Relaxed structures: BaSr2Sn3O9

In BaSr2Sn3O9, every Sr atom was replaced by Ca or Pb. Each began in the structure of BaSr2Sn3O9, and the atoms and the lattice relaxed within its symmetry.

BaSr2Sn3O9 (P4/mmm), unstable to distortion according to a learned potential, relaxed in PBE (GPAW):
{"group": "P4/mmm", "cell": {"a": 4.126, "c": 12.375}, "sites": [["Ba", "1d", 0.5, 0.5, 0.5], ["O", "1b", 0, 0, 0.5], ["O", "2f", 0, 0.5, 0], ["O", "2g", 0, 0, 0.1653], ["O", "4i", 0, 0.5, 0.3277], ["Sn", "1a", 0, 0, 0], ["Sn", "2g", 0, 0, 0.3306], ["Sr", "2h", 0.5, 0.5, 0.1645]]}

BaCa2Sn3O9 (P4/mmm), held on the lattice of BaSr2Sn3O9, relaxed in PBE (GPAW):
{"group": "P4/mmm", "cell": {"a": 4.126, "c": 12.375}, "sites": [["Ba", "1d", 0.5, 0.5, 0.5], ["Ca", "2h", 0.5, 0.5, 0.1633], ["O", "1b", 0, 0, 0.5], ["O", "2f", 0, 0.5, 0], ["O", "2g", 0, 0, 0.1642], ["O", "4i", 0, 0.5, 0.3241], ["Sn", "1a", 0, 0, 0], ["Sn", "2g", 0, 0, 0.3285]]}
